Relaxed structures: Au2InSn2Sb

One point defect at a time was put into Au2InSn2Sb: Sb vacancy; Sn-on-Sb antisite. The perfect cell has 24 atoms. Its lattice was held, and the atoms relaxed.

A neutral Sb vacancy in Au2InSn2Sb (P-4m2), 24-atom cell, relaxed in PBEsol (GPAW):
{"group": "I-4m2", "cell": {"a": 9.406, "c": 13.377}, "sites": [["Au", "8i", 0, 0.2472, 0.1227], ["Au", "8i", 0, 0.2511, 0.6302], ["In", "2c", 0, 0.5, 0.25], ["In", "2d", 0, 0.5, 0.75], ["In", "4e", 0, 0, 0.2599], ["Sb", "2a", 0, 0, 0], ["Sb", "4f", 0, 0.5, 0.5016], ["Sn", "8g", 0.2356, 0.2356, 0.5], ["Sn", "8h", 0.2473, 0.2527, 0.25]]}

A neutral Sn-on-Sb antisite in Au2InSn2Sb (P-4m2), 24-atom cell, relaxed in PBEsol (GPAW):
{"group": "I-4m2", "cell": {"a": 9.406, "c": 13.377}, "sites": [["Au", "8i", 0, 0.2472, 0.6269], ["Au", "8i", 0, 0.2509, 0.1282], ["In", "2c", 0, 0.5, 0.25], ["In", "2d", 0, 0.5, 0.75], ["In", "4e", 0, 0, 0.25], ["Sb", "2a", 0, 0, 0], ["Sb", "4f", 0, 0.5, 0.5009], ["Sn", "2b", 0, 0, 0.5], ["Sn", "8g", 0.2493, 0.2493, 0.5], ["Sn", "8h", 0.2496, 0.2504, 0.75]]}
